Computed properties of In4Sn3Pb (I-42m)

In4Sn3Pb was modelled from InSn (I-4m2; itself made from Sn by substitution) by replacing 25% of the Sn by Pb in an ordered pattern.

How was it computed?
We optimised the atoms and lattice with plane-wave PBEsol, keeping the symmetry. For comparison we relaxed it with the machine-learned potential MACE-MPA-0.

Computing times, on virtual CPUs of a shared Intel Xeon (Granite Rapids) server
Method | k-points | One run
PBEsol | 8×8×8 | 3.5 min on 1 CPU
MACE-MPA-0 | n/a | under 1 s on 1 CPU
One run is the wall time to compute the 8-atom cell from scratch, at fixed geometry with those k-points, plus any analysis of its bands, orbitals and charges, which differs between methods.

The density of states is a broadened average over interpolated bands, and can be 20% or more from the value at the Fermi level itself.

Where are the atoms?
{"space_group": "I-42m (No. 121)", "abc_angstrom": [8.276, 8.276, 6.326], "angles": [90, 90, 90], "sites": [["In", "8i", 0.2568, 0.2568, 0.3505], ["Pb", "2b", 0, 0, 0.5], ["Sn", "4d", 0, 0.5, 0.25], ["Sn", "2a", 0, 0, 0]]}

What does the calculation predict?
Property | PBEsol | MACE-MPA-0
Formation energy (eV/atom) | 0.039 | 0.055
Volume per atom (Å³) | 27.08 | 28.75
Density of states within 0.4 eV of E_F (states/eV per atom) | 0.53 | n/a

It has no band gap in PBEsol, and the states at the Fermi level are mainly Sn p and In p.

What is known of its stability?
At 0 K, MACE-MPA-0 finds a vibration that is very soft or unstable. In PBEsol it is unstable against its elements.